Relaxed structures: MgSe

In MgSe, one Se atom in 27 was replaced by Ge, Te or Bi. All runs used one cell of 54 atoms, in which the atoms and the lattice relaxed.

Ge substituting for Se in MgSe (Fm-3m), 1 in 27, spin-polarized, relaxed in r2SCAN:
{"group": "Fm-3m", "cell": {"a": 16.441}, "sites": [["Ge", "4b", 0, 0, 0.5], ["Mg", "4a", 0, 0, 0], ["Mg", "24e", 0, 0, 0.331], ["Mg", "32f", 0.1667, 0.1667, 0.3333], ["Mg", "48h", 0, 0.1668, 0.1668], ["Se", "24e", 0, 0, 0.1662], ["Se", "32f", 0.1667, 0.1667, 0.1667], ["Se", "48i", 0, 0.1671, 0.3329]]}

Ge substituting for Se in MgSe (Fm-3m), 1 in 27, spin-polarized, relaxed in PBEsol:
{"group": "Fm-3m", "cell": {"a": 16.374}, "sites": [["Ge", "4b", 0, 0, 0.5], ["Mg", "4a", 0, 0, 0], ["Mg", "24e", 0, 0, 0.3312], ["Mg", "32f", 0.1667, 0.1667, 0.3333], ["Mg", "48h", 0, 0.1667, 0.1667], ["Se", "24e", 0, 0, 0.1662], ["Se", "32f", 0.1667, 0.1667, 0.1667], ["Se", "48i", 0, 0.1671, 0.3329]]}

Ge substituting for Se in MgSe (Fm-3m), 1 in 27, spin-polarized, relaxed in r2SCAN+D3(BJ):
{"group": "Fm-3m", "cell": {"a": 16.327}, "sites": [["Ge", "4b", 0, 0, 0.5], ["Mg", "4a", 0, 0, 0], ["Mg", "24e", 0, 0, 0.3312], ["Mg", "32f", 0.1667, 0.1667, 0.3333], ["Mg", "48h", 0, 0.1668, 0.1668], ["Se", "24e", 0, 0, 0.1662], ["Se", "32f", 0.1667, 0.1667, 0.1667], ["Se", "48i", 0, 0.1671, 0.3329]]}

Te substituting for Se in MgSe (Fm-3m), 1 in 27, relaxed in r2SCAN:
{"group": "Fm-3m", "cell": {"a": 16.477}, "sites": [["Mg", "4a", 0, 0, 0], ["Mg", "24e", 0, 0, 0.3271], ["Mg", "32f", 0.1666, 0.1666, 0.3334], ["Mg", "48h", 0, 0.1674, 0.1674], ["Se", "24e", 0, 0, 0.1654], ["Se", "32f", 0.1666, 0.1666, 0.1666], ["Se", "48i", 0, 0.1673, 0.3327], ["Te", "4b", 0, 0, 0.5]]}

Te substituting for Se in MgSe (Fm-3m), 1 in 27, relaxed in PBEsol:
{"group": "Fm-3m", "cell": {"a": 16.408}, "sites": [["Mg", "4a", 0, 0, 0], ["Mg", "24e", 0, 0, 0.327], ["Mg", "32f", 0.1666, 0.1666, 0.3334], ["Mg", "48h", 0, 0.1674, 0.1674], ["Se", "24e", 0, 0, 0.1652], ["Se", "32f", 0.1666, 0.1666, 0.1666], ["Se", "48i", 0, 0.1672, 0.3328], ["Te", "4b", 0, 0, 0.5]]}

Te substituting for Se in MgSe (Fm-3m), 1 in 27, relaxed in r2SCAN+D3(BJ):
{"group": "Fm-3m", "cell": {"a": 16.364}, "sites": [["Mg", "4a", 0, 0, 0], ["Mg", "24e", 0, 0, 0.3271], ["Mg", "32f", 0.1666, 0.1666, 0.3334], ["Mg", "48h", 0, 0.1674, 0.1674], ["Se", "24e", 0, 0, 0.1653], ["Se", "32f", 0.1666, 0.1666, 0.1666], ["Se", "48i", 0, 0.1673, 0.3327], ["Te", "4b", 0, 0, 0.5]]}

Bi substituting for Se in MgSe (Fm-3m), 1 in 27, spin-polarized, relaxed in r2SCAN:
{"group": "Fm-3m", "cell": {"a": 16.5}, "sites": [["Bi", "4b", 0, 0, 0.5], ["Mg", "4a", 0, 0, 0], ["Mg", "24e", 0, 0, 0.3254], ["Mg", "32f", 0.1666, 0.1666, 0.3333], ["Mg", "48h", 0, 0.1675, 0.1675], ["Se", "24e", 0, 0, 0.165], ["Se", "32f", 0.1666, 0.1666, 0.1666], ["Se", "48i", 0, 0.1678, 0.3322]]}

Bi substituting for Se in MgSe (Fm-3m), 1 in 27, spin-polarized, relaxed in PBEsol:
{"group": "Fm-3m", "cell": {"a": 16.432}, "sites": [["Bi", "4b", 0, 0, 0.5], ["Mg", "4a", 0, 0, 0], ["Mg", "24e", 0, 0, 0.3252], ["Mg", "32f", 0.1666, 0.1666, 0.3334], ["Mg", "48h", 0, 0.1674, 0.1674], ["Se", "24e", 0, 0, 0.1646], ["Se", "32f", 0.1666, 0.1666, 0.1666], ["Se", "48i", 0, 0.1676, 0.3324]]}

Bi substituting for Se in MgSe (Fm-3m), 1 in 27, spin-polarized, relaxed in r2SCAN+D3(BJ):
{"group": "Fm-3m", "cell": {"a": 16.385}, "sites": [["Bi", "4b", 0, 0, 0.5], ["Mg", "4a", 0, 0, 0], ["Mg", "24e", 0, 0, 0.3254], ["Mg", "32f", 0.1666, 0.1666, 0.3334], ["Mg", "48h", 0, 0.1674, 0.1674], ["Se", "24e", 0, 0, 0.1649], ["Se", "32f", 0.1666, 0.1666, 0.1666], ["Se", "48i", 0, 0.1677, 0.3323]]}
